Relaxed structures: B5N4P

Films of B5N4P with (100) faces were cut to different thicknesses. Each has the bulk's composition, and bare surfaces. Indices refer to the conventional cell of the ordered crystal (I-4). The in-plane lattice was held at the bulk's, and all atoms relaxed.

B5N4P (I-4), relaxed in HSE06:
{"group": "I-4", "cell": {"a": 6.019, "c": 3.806}, "sites": [["B", "2a", 0, 0, 0], ["B", "8g", 0.1109, 0.2782, 0.4678], ["N", "8g", 0.0972, 0.8078, 0.2526], ["P", "2d", 0, 0.5, 0.75]]}

B5N4P (I-4), relaxed in r2SCAN+D4:
{"group": "I-4", "cell": {"a": 6.033, "c": 3.813}, "sites": [["B", "2a", 0, 0, 0], ["B", "8g", 0.1103, 0.2786, 0.4689], ["N", "8g", 0.0971, 0.8078, 0.2525], ["P", "2d", 0, 0.5, 0.75]]}

The (100) surface of B5N4P (I-4), 6.0 Å film, relaxed in HSE06:
20
Lattice="3.8056 0 0 0 6.0188 0 0 0 18.6892" pbc="T T F"
B 2.215 4.148 6.742
N 2.765 2.756 6.816
B 3.632 1.755 7.329
P 2.879 5.96 7.352
N 1.075 4.073 7.508
B 1.844 2.972 8.107
B 0.149 4.72 8.438
N 0.836 1.854 8.542
B 1.726 0.606 8.943
N 2.859 3.582 9.162
N 0.956 5.447 9.528
B 3.629 2.403 9.747
N 2.739 1.155 10.147
B 2.052 4.308 10.251
B 3.747 0.037 10.583
N 2.977 4.956 11.181
P 0.976 3.068 11.337
B 1.73 1.255 11.36
N 0.862 0.254 11.874
B 0.312 4.88 11.947

The (100) surface of B5N4P (I-4), 6.0 Å film, relaxed in PBEsol:
20
Lattice="3.8127 0 0 0 6.0284 0 0 0 18.6892" pbc="T T F"
B 2.218 4.154 6.727
N 2.777 2.763 6.811
B 3.641 1.751 7.324
P 2.881 5.969 7.341
N 1.071 4.081 7.504
B 1.85 2.977 8.104
B 0.141 4.725 8.436
N 0.841 1.855 8.543
B 1.733 0.609 8.944
N 2.864 3.589 9.162
N 0.957 5.454 9.527
B 3.639 2.405 9.745
N 2.747 1.159 10.146
B 2.048 4.317 10.253
B 3.756 0.037 10.586
N 2.977 4.962 11.185
P 0.975 3.074 11.349
B 1.735 1.264 11.365
N 0.871 0.252 11.878
B 0.311 4.888 11.962

The (100) surface of B5N4P (I-4), 6.0 Å film, relaxed in r2SCAN:
20
Lattice="3.8216 0 0 0 6.0465 0 0 0 18.6892" pbc="T T F"
B 2.22 4.156 6.731
N 2.778 2.766 6.813
B 3.647 1.758 7.317
P 2.891 5.986 7.333
N 1.08 4.09 7.505
B 1.849 2.987 8.106
B 0.159 4.755 8.424
N 0.841 1.862 8.536
B 1.732 0.609 8.938
N 2.866 3.591 9.168
N 0.955 5.479 9.521
B 3.643 2.414 9.751
N 2.752 1.161 10.153
B 2.07 4.314 10.265
B 3.76 0.036 10.583
N 2.991 4.98 11.184
B 1.736 1.265 11.372
P 0.981 3.083 11.356
N 0.867 0.258 11.876
B 0.309 4.914 11.958

The (100) surface of B5N4P (I-4), 6.0 Å film, relaxed in r2SCAN+D4:
20
Lattice="3.8132 0 0 0 6.033 0 0 0 18.6892" pbc="T T F"
B 2.214 4.149 6.731
N 2.772 2.759 6.813
B 3.641 1.752 7.318
P 2.884 5.973 7.336
N 1.076 4.082 7.506
B 1.846 2.98 8.106
B 0.155 4.743 8.427
N 0.84 1.858 8.538
B 1.729 0.608 8.939
N 2.861 3.584 9.167
N 0.954 5.465 9.522
B 3.636 2.409 9.75
N 2.747 1.159 10.151
B 2.062 4.307 10.262
B 3.753 0.036 10.583
N 2.983 4.968 11.183
B 1.734 1.264 11.371
P 0.978 3.076 11.353
N 0.866 0.258 11.877
B 0.308 4.901 11.958

The (100) surface of B5N4P (I-4), 9.0 Å film, relaxed in HSE06:
30
Lattice="3.8056 0 0 0 6.0188 0 0 0 21.7034" pbc="T T F"
N 2.771 2.796 6.801
B 2.214 4.202 6.752
B 3.638 1.76 7.281
P 2.872 5.972 7.419
N 1.081 4.117 7.536
B 1.85 2.994 8.073
N 0.864 1.833 8.446
B 0.147 4.735 8.495
B 1.743 0.602 9.032
N 2.876 3.626 9.139
B 3.652 2.339 9.585
N 0.949 5.453 9.677
N 2.817 1.121 10.185
B 2.017 4.373 10.233
B 3.798 0 10.852
P 0.962 3.009 10.852
B 2.017 1.645 11.47
N 2.817 4.898 11.519
N 0.949 0.565 12.027
B 3.652 3.679 12.118
N 2.876 2.393 12.565
B 1.743 5.416 12.672
B 0.147 1.284 13.209
N 0.864 4.186 13.258
B 1.85 3.024 13.63
N 1.081 1.902 14.167
P 2.872 0.047 14.285
B 3.638 4.258 14.422
N 2.771 3.223 14.902
B 2.214 1.817 14.952

The (100) surface of B5N4P (I-4), 9.0 Å film, relaxed in PBEsol:
30
Lattice="3.8127 0 0 0 6.0284 0 0 0 21.7034" pbc="T T F"
B 2.217 4.207 6.733
N 2.784 2.805 6.796
B 3.647 1.758 7.274
P 2.873 5.982 7.405
N 1.079 4.126 7.531
B 1.855 3.001 8.07
N 0.87 1.834 8.444
B 0.142 4.742 8.49
B 1.748 0.605 9.03
N 2.881 3.634 9.137
B 3.658 2.342 9.582
N 0.949 5.463 9.675
N 2.823 1.121 10.182
B 2.021 4.383 10.232
B 3.805 0 10.852
P 0.964 3.014 10.852
B 2.021 1.645 11.471
N 2.823 4.907 11.521
N 0.949 0.566 12.028
B 3.658 3.687 12.121
N 2.881 2.394 12.566
B 1.748 5.423 12.674
B 0.142 1.286 13.213
N 0.87 4.194 13.259
B 1.855 3.028 13.633
N 1.079 1.902 14.172
P 2.873 0.046 14.299
B 3.647 4.271 14.43
N 2.784 3.224 14.908
B 2.217 1.821 14.97

The (100) surface of B5N4P (I-4), 9.0 Å film, relaxed in r2SCAN:
30
Lattice="3.8216 0 0 0 6.0465 0 0 0 21.7034" pbc="T T F"
B 2.216 4.212 6.732
N 2.783 2.804 6.789
B 3.652 1.763 7.262
P 2.886 5.997 7.394
N 1.084 4.132 7.526
B 1.856 3.009 8.062
N 0.868 1.841 8.435
B 0.15 4.761 8.477
B 1.752 0.603 9.021
N 2.886 3.641 9.133
B 3.671 2.353 9.583
N 0.955 5.481 9.669
N 2.832 1.127 10.183
B 2.024 4.388 10.232
B 3.815 0 10.852
P 0.965 3.023 10.852
B 2.024 1.659 11.471
N 2.832 4.919 11.52
N 0.955 0.566 12.035
B 3.671 3.693 12.12
N 2.886 2.406 12.57
B 1.752 5.443 12.682
B 0.15 1.286 13.227
N 0.868 4.205 13.268
B 1.856 3.038 13.642
N 1.084 1.914 14.178
P 2.886 0.049 14.309
B 3.652 4.283 14.442
N 2.783 3.242 14.914
B 2.216 1.834 14.971

The (100) surface of B5N4P (I-4), 9.0 Å film, relaxed in r2SCAN+D4:
30
Lattice="3.8132 0 0 0 6.033 0 0 0 21.7034" pbc="T T F"
B 2.211 4.205 6.735
N 2.777 2.798 6.792
B 3.646 1.758 7.265
P 2.879 5.984 7.4
N 1.081 4.124 7.53
B 1.852 3.002 8.066
N 0.867 1.836 8.44
B 0.148 4.75 8.482
B 1.749 0.603 9.025
N 2.88 3.633 9.136
B 3.663 2.347 9.585
N 0.952 5.468 9.672
N 2.826 1.124 10.184
B 2.02 4.379 10.233
B 3.806 0 10.852
P 0.964 3.016 10.852
B 2.02 1.654 11.47
N 2.826 4.909 11.519
N 0.952 0.565 12.032
B 3.663 3.686 12.118
N 2.88 2.4 12.568
B 1.749 5.43 12.679
B 0.148 1.283 13.221
N 0.867 4.197 13.264
B 1.852 3.031 13.637
N 1.081 1.909 14.173
P 2.879 0.049 14.304
B 3.646 4.275 14.438
N 2.777 3.235 14.911
B 2.211 1.828 14.968

The (100) surface of B5N4P (I-4), 12.1 Å film, relaxed in HSE06:
40
Lattice="3.8056 0 0 0 6.0188 0 0 0 24.7176" pbc="T T F"
N 2.816 2.409 6.849
B 1.548 5.14 6.797
B 0.004 1.647 7.327
N 1.049 4.126 7.476
P 2.96 5.991 7.536
B 1.992 3.005 7.88
N 0.954 1.838 8.495
B 0.083 4.639 8.53
B 1.786 0.646 9.099
N 2.886 3.605 9.082
B 3.694 2.334 9.573
N 0.968 5.446 9.66
N 2.85 1.132 10.224
B 2.033 4.344 10.194
B 0.011 0.008 10.834
P 0.967 3.009 10.879
N 2.854 4.866 11.435
B 2.034 1.661 11.511
N 0.971 0.591 12.005
B 3.693 3.675 12.2
B 1.791 5.353 12.518
N 2.874 2.418 12.712
B 0.131 1.349 13.207
N 0.951 4.162 13.283
P 2.869 0 13.838
B 1.913 3.002 13.884
N 0.947 1.877 14.494
B 0.13 4.684 14.523
B 1.792 0.675 15.145
N 2.871 3.582 15.058
B 3.689 2.363 15.618
N 0.983 5.423 15.635
N 2.856 1.171 16.223
B 1.986 4.389 16.187
B 0.089 0.004 16.837
P 1.057 3.037 17.182
N 2.951 4.902 17.242
B 1.907 1.362 17.39
N 0.913 0.6 17.869
B 3.451 3.888 17.921

The (100) surface of B5N4P (I-4), 12.1 Å film, relaxed in PBEsol:
40
Lattice="3.8127 0 0 0 6.0284 0 0 0 24.7176" pbc="T T F"
N 2.839 2.406 6.845
B 1.417 5.273 6.812
B 0.025 1.644 7.329
N 1.055 4.145 7.465
P 2.962 5.98 7.498
B 1.995 3.028 7.87
N 0.973 1.841 8.487
B 0.085 4.643 8.521
B 1.802 0.647 9.095
N 2.894 3.608 9.078
B 3.706 2.337 9.567
N 0.976 5.457 9.657
N 2.864 1.133 10.218
B 2.041 4.353 10.19
B 0.019 0.008 10.832
P 0.974 3.014 10.877
N 2.865 4.874 11.434
B 2.046 1.663 11.51
N 0.979 0.593 12.005
B 3.704 3.682 12.199
B 1.798 5.361 12.519
N 2.885 2.421 12.712
B 0.14 1.351 13.207
N 0.959 4.168 13.284
P 2.881 0 13.841
B 1.925 3.006 13.886
N 0.958 1.881 14.5
B 0.135 4.689 14.527
N 2.882 3.586 15.06
B 1.799 0.677 15.151
B 3.709 2.367 15.623
N 0.988 5.435 15.64
N 2.879 1.173 16.231
B 1.991 4.399 16.197
B 0.088 6.015 16.848
P 1.056 3.062 17.22
N 2.961 4.897 17.253
B 1.931 1.37 17.389
N 0.932 0.608 17.872
B 3.324 3.77 17.906

The (100) surface of B5N4P (I-4), 12.1 Å film, relaxed in r2SCAN:
40
Lattice="3.8216 0 0 0 6.0465 0 0 0 24.7176" pbc="T T F"
N 2.842 2.438 6.829
B 1.528 5.182 6.769
B 3.813 1.649 7.317
N 1.057 4.145 7.458
P 2.968 6.008 7.503
B 2 3.025 7.853
N 0.957 1.84 8.473
B 0.082 4.658 8.506
B 1.795 0.645 9.081
N 2.901 3.622 9.069
B 3.715 2.347 9.563
N 0.974 5.473 9.648
N 2.865 1.138 10.213
B 2.042 4.36 10.188
B 0.012 0.008 10.825
P 0.973 3.023 10.871
N 2.868 4.889 11.43
B 2.038 1.671 11.503
N 0.978 0.593 12.003
B 3.717 3.686 12.196
B 1.806 5.383 12.521
N 2.889 2.43 12.715
B 0.127 1.352 13.215
N 0.957 4.181 13.287
P 2.884 0 13.847
B 1.923 3.016 13.892
N 0.954 1.885 14.505
B 0.131 4.709 14.53
N 2.885 3.597 15.07
B 1.804 0.676 15.155
B 3.706 2.378 15.636
N 0.99 5.447 15.648
N 2.868 1.184 16.244
B 1.993 4.411 16.212
B 0.09 6.045 16.865
P 1.057 3.062 17.214
N 2.968 4.924 17.26
B 1.902 1.374 17.4
N 0.932 0.585 17.889
B 3.439 3.888 17.949

The (100) surface of B5N4P (I-4), 12.1 Å film, relaxed in r2SCAN+D4:
40
Lattice="3.8132 0 0 0 6.033 0 0 0 24.7176" pbc="T T F"
N 2.835 2.432 6.836
B 1.537 5.161 6.767
B 3.808 1.643 7.321
N 1.053 4.137 7.464
P 2.958 5.998 7.517
B 1.994 3.016 7.862
N 0.956 1.837 8.481
B 0.081 4.65 8.514
B 1.791 0.644 9.088
N 2.893 3.614 9.076
B 3.706 2.342 9.569
N 0.972 5.461 9.654
N 2.858 1.135 10.218
B 2.037 4.351 10.192
B 0.012 0.008 10.829
P 0.97 3.016 10.874
N 2.861 4.878 11.432
B 2.034 1.667 11.505
N 0.975 0.592 12.004
B 3.707 3.679 12.197
B 1.801 5.37 12.521
N 2.881 2.425 12.714
B 0.127 1.35 13.213
N 0.955 4.171 13.285
P 2.877 0 13.843
B 1.918 3.009 13.889
N 0.952 1.881 14.5
B 0.13 4.698 14.526
B 1.799 0.675 15.149
N 2.878 3.589 15.064
B 3.698 2.372 15.63
N 0.987 5.435 15.642
N 2.862 1.18 16.236
B 1.988 4.399 16.204
B 0.088 0 16.855
P 1.051 3.051 17.201
N 2.96 4.912 17.253
B 1.901 1.374 17.397
N 0.929 0.584 17.882
B 3.444 3.888 17.95
